Relaxed structures: GaAl4P5

Biaxial strain was applied to GaAl4P5 in the (001) plane. Positive strain is tensile. Indices refer to the conventional cell of the ordered crystal (Cm). On the cubic axes of the simpler crystal in which Al and Ga aren't told apart, (001) is of the type {311}. The atoms and the rest of the lattice relaxed, so that the only stress is the imposed one.

GaAl4P5 (Cm), -2% biaxial strain in the (001) plane, relaxed in PBEsol (VASP):
{"group": "Cm", "cell": {"a": 12.559, "b": 3.787, "c": 9.495, "beta": 118.1}, "sites": [["Al", "2a", 0.1993, 0, 0.7996], ["Al", "2a", 0.2997, 0.5, 0.2008], ["Al", "2a", 0.3992, 0, 0.6004], ["Al", "2a", 0.5, 0.5, 0.0015], ["Ga", "2a", 0.0996, 0.5, 0.4004], ["P", "2a", 0.0009, 0, 0.2506], ["P", "2a", 0.0999, 0.5, 0.6483], ["P", "2a", 0.2007, 0, 0.0491], ["P", "2a", 0.3, 0.5, 0.4493], ["P", "2a", 0.4007, 0, 0.85]]}

GaAl4P5 (Cm), -1% biaxial strain in the (001) plane, relaxed in PBEsol (VASP):
{"group": "Cm", "cell": {"a": 12.687, "b": 3.826, "c": 9.478, "beta": 118.8}, "sites": [["Al", "2a", 0.1006, 0.5, 0.3999], ["Al", "2a", 0.2001, 0, 0.7994], ["Al", "2a", 0.3004, 0.5, 0.2006], ["Al", "2a", 0.4998, 0.5, 0.999], ["Ga", "2a", 0.4003, 0, 0.5998], ["P", "2a", 0.0995, 0.5, 0.1498], ["P", "2a", 0.2003, 0, 0.5504], ["P", "2a", 0.2995, 0.5, 0.9505], ["P", "2a", 0.4002, 0, 0.3512], ["P", "2a", 0.4994, 0.5, 0.7493]]}

GaAl4P5 (Cm), +1% biaxial strain in the (001) plane, relaxed in PBEsol (VASP):
{"group": "Cm", "cell": {"a": 12.943, "b": 3.903, "c": 9.455, "beta": 120.23}, "sites": [["Al", "2a", 0.1001, 0.5, 0.4004], ["Al", "2a", 0.1998, 0, 0.8], ["Al", "2a", 0.2999, 0.5, 0.2009], ["Al", "2a", 0.4995, 0.5, 0.9998], ["Ga", "2a", 0.4, 0, 0.6003], ["P", "2a", 0.0999, 0.5, 0.1493], ["P", "2a", 0.2006, 0, 0.5497], ["P", "2a", 0.3, 0.5, 0.9499], ["P", "2a", 0.4003, 0, 0.3503], ["P", "2a", 0.5, 0.5, 0.7493]]}

GaAl4P5 (Cm), +2% biaxial strain in the (001) plane, relaxed in PBEsol (VASP):
{"group": "Cm", "cell": {"a": 13.072, "b": 3.942, "c": 9.449, "beta": 120.98}, "sites": [["Al", "2a", 0.0999, 0.5, 0.4006], ["Al", "2a", 0.1997, 0, 0.8002], ["Al", "2a", 0.2997, 0.5, 0.201], ["Al", "2a", 0.4994, 0.5, 0.0001], ["Ga", "2a", 0.3998, 0, 0.6006], ["P", "2a", 0.0002, 0, 0.7494], ["P", "2a", 0.1001, 0.5, 0.1491], ["P", "2a", 0.2007, 0, 0.5494], ["P", "2a", 0.3002, 0.5, 0.9497], ["P", "2a", 0.4003, 0, 0.3499]]}

GaAl4P5 (Cm), +2% biaxial strain in the (001) plane, other dimensions held, relaxed in PBEsol (VASP):
{"group": "Cm", "cell": {"a": 13.071, "b": 3.942, "c": 9.51, "beta": 120.01}, "sites": [["Al", "2a", 0.1001, 0.5, 0.4007], ["Al", "2a", 0.1998, 0, 0.8002], ["Al", "2a", 0.2998, 0.5, 0.201], ["Al", "2a", 0.4995, 0.5, 0.0001], ["Ga", "2a", 0.3999, 0, 0.6004], ["P", "2a", 0, 0, 0.7492], ["P", "2a", 0.1, 0.5, 0.1492], ["P", "2a", 0.2006, 0, 0.5496], ["P", "2a", 0.3, 0.5, 0.9497], ["P", "2a", 0.4003, 0, 0.35]]}
